Relaxed structures: Nb2WMoSe8

In Nb2WMoSe8, one Nb atom in 8 (site 1 of 2) was replaced by V, Cr or Bi. All runs used one cell of 48 atoms, in which the atoms and the lattice relaxed.

V substituting for Nb (site 1 of 2) in Nb2WMoSe8 (P3m1), 1 in 8, spin-polarized, relaxed in r2SCAN+rVV10:
{"group": "P3m1", "cell": {"a": 6.752, "c": 26.098}, "sites": [["Mo", "1a", 0, 0, 0.6257], ["Mo", "3d", 0, 0.5, 0.6257], ["Nb", "1c", "2/3", "1/3", 0.3758], ["Nb", "3d", 0.0009, 0.5004, 0.1242], ["Nb", "3d", 0.1664, 0.3328, 0.3758], ["Se", "1a", 0, 0, 0.3107], ["Se", "1a", 0, 0, 0.441], ["Se", "1a", 0, 0, 0.8115], ["Se", "1a", 0, 0, 0.937], ["Se", "1c", "2/3", "1/3", 0.0593], ["Se", "1c", "2/3", "1/3", 0.1891], ["Se", "1c", "2/3", "1/3", 0.5631], ["Se", "1c", "2/3", "1/3", 0.6883], ["Se", "3d", 0, 0.5, 0.9371], ["Se", "3d", 0.0008, 0.5004, 0.4409], ["Se", "3d", 0.0009, 0.5005, 0.3107], ["Se", "3d", 0.1635, 0.327, 0.1878], ["Se", "3d", 0.1636, 0.3272, 0.0605], ["Se", "3d", 0.1666, 0.3332, 0.5631], ["Se", "3d", 0.1667, 0.3334, 0.6883], ["Se", "3d", 0.5, 0, 0.8115], ["V", "1a", 0, 0, 0.1241], ["W", "1c", "2/3", "1/3", 0.8743], ["W", "3d", 0.1667, 0.3333, 0.8743]]}

V substituting for Nb (site 1 of 2) in Nb2WMoSe8 (P3m1), 1 in 8, spin-polarized, relaxed in rVV10:
{"group": "P3m1", "cell": {"a": 6.847, "c": 26.091}, "sites": [["Mo", "1a", 0, 0, 0.6255], ["Mo", "3d", 0, 0.5, 0.6255], ["Nb", "1c", "2/3", "1/3", 0.3755], ["Nb", "3d", 0.0011, 0.5005, 0.1245], ["Nb", "3d", 0.1686, 0.3372, 0.3755], ["Se", "1a", 0, 0, 0.3103], ["Se", "1a", 0, 0, 0.441], ["Se", "1a", 0, 0, 0.8105], ["Se", "1a", 0, 0, 0.9385], ["Se", "1c", "2/3", "1/3", 0.0585], ["Se", "1c", "2/3", "1/3", 0.1903], ["Se", "1c", "2/3", "1/3", 0.5617], ["Se", "1c", "2/3", "1/3", 0.6892], ["Se", "3d", 0.0001, 0.5, 0.9386], ["Se", "3d", 0.1627, 0.3254, 0.189], ["Se", "3d", 0.1628, 0.3256, 0.0598], ["Se", "3d", 0.1667, 0.3333, 0.5617], ["Se", "3d", 0.1667, 0.3333, 0.6892], ["Se", "3d", 0.5, 0.0001, 0.8106], ["Se", "3d", 0.5002, 0.0005, 0.3093], ["Se", "3d", 0.5003, 0.0006, 0.4419], ["V", "1a", 0, 0, 0.1244], ["W", "1c", "2/3", "1/3", 0.8746], ["W", "3d", 0.1667, 0.3333, 0.8746]]}

Cr substituting for Nb (site 1 of 2) in Nb2WMoSe8 (P3m1), 1 in 8, spin-polarized, relaxed in rVV10:
{"group": "P3m1", "cell": {"a": 6.838, "c": 26.089}, "sites": [["Cr", "1a", 0, 0, 0.1242], ["Mo", "1a", 0, 0, 0.6255], ["Mo", "3d", 0, 0.5, 0.6255], ["Nb", "1c", "2/3", "1/3", 0.3753], ["Nb", "3d", 0.0037, 0.5018, 0.1244], ["Nb", "3d", 0.1687, 0.3374, 0.3755], ["Se", "1a", 0, 0, 0.3103], ["Se", "1a", 0, 0, 0.441], ["Se", "1a", 0, 0, 0.8105], ["Se", "1a", 0, 0, 0.9386], ["Se", "1c", "2/3", "1/3", 0.059], ["Se", "1c", "2/3", "1/3", 0.1897], ["Se", "1c", "2/3", "1/3", 0.5617], ["Se", "1c", "2/3", "1/3", 0.6893], ["Se", "3d", 0.0002, 0.5001, 0.9388], ["Se", "3d", 0.1616, 0.3231, 0.1888], ["Se", "3d", 0.1617, 0.3234, 0.0599], ["Se", "3d", 0.1667, 0.3333, 0.6893], ["Se", "3d", 0.1667, 0.3333, 0.5617], ["Se", "3d", 0.5001, 0.0002, 0.8106], ["Se", "3d", 0.5002, 0.0003, 0.3091], ["Se", "3d", 0.5004, 0.0008, 0.4418], ["W", "1c", "2/3", "1/3", 0.8747], ["W", "3d", 0.1667, 0.3333, 0.8746]]}

Bi substituting for Nb (site 1 of 2) in Nb2WMoSe8 (P3m1), 1 in 8, relaxed in r2SCAN+rVV10:
{"group": "P3m1", "cell": {"a": 6.823, "c": 26.053}, "sites": [["Bi", "1a", 0, 0, 0.1208], ["Mo", "1a", 0, 0, 0.6252], ["Mo", "3d", 0.5, 0.0001, 0.6253], ["Nb", "1c", "2/3", "1/3", 0.3772], ["Nb", "3d", 0.0155, 0.5077, 0.1264], ["Nb", "3d", 0.1611, 0.3221, 0.377], ["Se", "1a", 0, 0, 0.3106], ["Se", "1a", 0, 0, 0.4436], ["Se", "1a", 0, 0, 0.8104], ["Se", "1a", 0, 0, 0.9352], ["Se", "1c", "2/3", "1/3", 0.0638], ["Se", "1c", "2/3", "1/3", 0.1889], ["Se", "1c", "2/3", "1/3", 0.5629], ["Se", "1c", "2/3", "1/3", 0.6875], ["Se", "3d", 0.0003, 0.5001, 0.8102], ["Se", "3d", 0.0014, 0.5007, 0.3134], ["Se", "3d", 0.0016, 0.5008, 0.4408], ["Se", "3d", 0.1666, 0.3333, 0.6875], ["Se", "3d", 0.1668, 0.3335, 0.563], ["Se", "3d", 0.1777, 0.3554, 0.1936], ["Se", "3d", 0.1828, 0.3656, 0.0555], ["Se", "3d", 0.5004, 0.0007, 0.9351], ["W", "1c", "2/3", "1/3", 0.8725], ["W", "3d", 0.1667, 0.3334, 0.8727]]}

Bi substituting for Nb (site 1 of 2) in Nb2WMoSe8 (P3m1), 1 in 8, relaxed in rVV10:
{"group": "P3m1", "cell": {"a": 6.917, "c": 26.152}, "sites": [["Bi", "1a", 0, 0, 0.1238], ["Mo", "1a", 0, 0, 0.6252], ["Mo", "3d", 0.5, 0, 0.6253], ["Nb", "1c", "2/3", "1/3", 0.3774], ["Nb", "3d", 0.0139, 0.5069, 0.1253], ["Nb", "3d", 0.1647, 0.3294, 0.3771], ["Se", "1a", 0, 0, 0.3109], ["Se", "1a", 0, 0, 0.4432], ["Se", "1a", 0, 0, 0.8094], ["Se", "1a", 0, 0, 0.9363], ["Se", "1c", "2/3", "1/3", 0.0617], ["Se", "1c", "2/3", "1/3", 0.1887], ["Se", "1c", "2/3", "1/3", 0.562], ["Se", "1c", "2/3", "1/3", 0.6884], ["Se", "3d", 0.0003, 0.5001, 0.8093], ["Se", "3d", 0.0008, 0.5004, 0.4423], ["Se", "3d", 0.1666, 0.3333, 0.6884], ["Se", "3d", 0.1667, 0.3334, 0.5621], ["Se", "3d", 0.1803, 0.3606, 0.1949], ["Se", "3d", 0.1815, 0.3631, 0.0546], ["Se", "3d", 0.5, 0.0001, 0.3121], ["Se", "3d", 0.5004, 0.0008, 0.9361], ["W", "1c", "2/3", "1/3", 0.8725], ["W", "3d", 0.1666, 0.3333, 0.8728]]}
